Relaxed structures: Fe6PtPd

A uniaxial stress strained Fe6PtPd along [001]. Positive strain is tensile. The atoms and the rest of the lattice relaxed, so that the only stress is the imposed one.

Fe6PtPd (Fm-3m), spin-polarized, relaxed in WC (Quantum ESPRESSO):
{"group": "Fm-3m", "cell": {"a": 7.358}, "sites": [["Fe", "24d", 0, 0.25, 0.25], ["Pd", "4a", 0, 0, 0], ["Pt", "4b", 0, 0, 0.5]]}

Fe6PtPd (Fm-3m), spin-polarized, relaxed in mBEEF (VASP):
{"group": "Fm-3m", "cell": {"a": 7.43}, "sites": [["Fe", "24d", 0, 0.25, 0.25], ["Pd", "4a", 0, 0, 0], ["Pt", "4b", 0, 0, 0.5]]}

Fe6PtPd (Fm-3m), spin-polarized, relaxed in MS2 (GPAW):
{"group": "Fm-3m", "cell": {"a": 7.424}, "sites": [["Fe", "24d", 0, 0.25, 0.25], ["Pd", "4a", 0, 0, 0], ["Pt", "4b", 0, 0, 0.5]]}

Fe6PtPd (Fm-3m), +0.5% uniaxial strain along [001], spin-polarized, relaxed in PBEsol (VASP):
{"group": "I4/mmm", "cell": {"a": 5.179, "c": 7.378}, "sites": [["Fe", "4c", 0, 0.5, 0], ["Fe", "8f", 0.25, 0.25, 0.25], ["Pd", "2a", 0, 0, 0], ["Pt", "2b", 0, 0, 0.5]]}

Fe6PtPd (Fm-3m), +0.5% uniaxial strain along [001], spin-polarized, relaxed in WC (Quantum ESPRESSO):
{"group": "I4/mmm", "cell": {"a": 5.191, "c": 7.394}, "sites": [["Fe", "4c", 0, 0.5, 0], ["Fe", "8f", 0.25, 0.25, 0.25], ["Pd", "2a", 0, 0, 0], ["Pt", "2b", 0, 0, 0.5]]}

Fe6PtPd (Fm-3m), +0.5% uniaxial strain along [001], spin-polarized, relaxed in MS2 (GPAW):
{"group": "I4/mmm", "cell": {"a": 5.232, "c": 7.461}, "sites": [["Fe", "4c", 0, 0.5, 0], ["Fe", "8f", 0.25, 0.25, 0.25], ["Pd", "2a", 0, 0, 0], ["Pt", "2b", 0, 0, 0.5]]}

Fe6PtPd (Fm-3m), +1% uniaxial strain along [001], spin-polarized, relaxed in PBEsol (VASP) (doubtful: the k-mesh, or the interpolation on it, may be too coarse):
{"group": "I4/mmm", "cell": {"a": 5.168, "c": 7.414}, "sites": [["Fe", "4c", 0, 0.5, 0], ["Fe", "8f", 0.25, 0.25, 0.25], ["Pd", "2a", 0, 0, 0], ["Pt", "2b", 0, 0, 0.5]]}

Fe6PtPd (Fm-3m), +1% uniaxial strain along [001], spin-polarized, relaxed in WC (Quantum ESPRESSO):
{"group": "I4/mmm", "cell": {"a": 5.179, "c": 7.431}, "sites": [["Fe", "4c", 0, 0.5, 0], ["Fe", "8f", 0.25, 0.25, 0.25], ["Pd", "2a", 0, 0, 0], ["Pt", "2b", 0, 0, 0.5]]}

Fe6PtPd (Fm-3m), +1% uniaxial strain along [001], spin-polarized, relaxed in MS2 (GPAW):
{"group": "I4/mmm", "cell": {"a": 5.218, "c": 7.499}, "sites": [["Fe", "4c", 0, 0.5, 0], ["Fe", "8f", 0.25, 0.25, 0.25], ["Pd", "2a", 0, 0, 0], ["Pt", "2b", 0, 0, 0.5]]}

Fe6PtPd (Fm-3m), +1.5% uniaxial strain along [001], spin-polarized, relaxed in PBEsol (VASP):
{"group": "I4/mmm", "cell": {"a": 5.157, "c": 7.451}, "sites": [["Fe", "4c", 0, 0.5, 0], ["Fe", "8f", 0.25, 0.25, 0.25], ["Pd", "2a", 0, 0, 0], ["Pt", "2b", 0, 0, 0.5]]}

Fe6PtPd (Fm-3m), +1.5% uniaxial strain along [001], spin-polarized, relaxed in WC (Quantum ESPRESSO):
{"group": "I4/mmm", "cell": {"a": 5.168, "c": 7.468}, "sites": [["Fe", "4c", 0, 0.5, 0], ["Fe", "8f", 0.25, 0.25, 0.25], ["Pd", "2a", 0, 0, 0], ["Pt", "2b", 0, 0, 0.5]]}

Fe6PtPd (Fm-3m), +1.5% uniaxial strain along [001], spin-polarized, relaxed in mBEEF (VASP):
{"group": "I4/mmm", "cell": {"a": 5.209, "c": 7.541}, "sites": [["Fe", "4c", 0, 0.5, 0], ["Fe", "8f", 0.25, 0.25, 0.25], ["Pd", "2a", 0, 0, 0], ["Pt", "2b", 0, 0, 0.5]]}

Fe6PtPd (Fm-3m), +1.5% uniaxial strain along [001], spin-polarized, relaxed in MS2 (GPAW):
{"group": "I4/mmm", "cell": {"a": 5.204, "c": 7.536}, "sites": [["Fe", "4c", 0, 0.5, 0], ["Fe", "8f", 0.25, 0.25, 0.25], ["Pd", "2a", 0, 0, 0], ["Pt", "2b", 0, 0, 0.5]]}

Fe6PtPd (Fm-3m), +1.5% uniaxial strain along [001], other dimensions held, spin-polarized, relaxed in PBEsol (VASP):
{"group": "I4/mmm", "cell": {"a": 5.191, "c": 7.451}, "sites": [["Fe", "4c", 0, 0.5, 0], ["Fe", "8f", 0.25, 0.25, 0.25], ["Pd", "2a", 0, 0, 0], ["Pt", "2b", 0, 0, 0.5]]}

Fe6PtPd (Fm-3m), +1.5% uniaxial strain along [001], other dimensions held, spin-polarized, relaxed in WC (Quantum ESPRESSO):
{"group": "I4/mmm", "cell": {"a": 5.203, "c": 7.468}, "sites": [["Fe", "4c", 0, 0.5, 0], ["Fe", "8f", 0.25, 0.25, 0.25], ["Pd", "2a", 0, 0, 0], ["Pt", "2b", 0, 0, 0.5]]}

Fe6PtPd (Fm-3m), +1.5% uniaxial strain along [001], other dimensions held, spin-polarized, relaxed in MS2 (GPAW):
{"group": "I4/mmm", "cell": {"a": 5.25, "c": 7.536}, "sites": [["Fe", "4c", 0, 0.5, 0], ["Fe", "8f", 0.25, 0.25, 0.25], ["Pd", "2a", 0, 0, 0], ["Pt", "2b", 0, 0, 0.5]]}
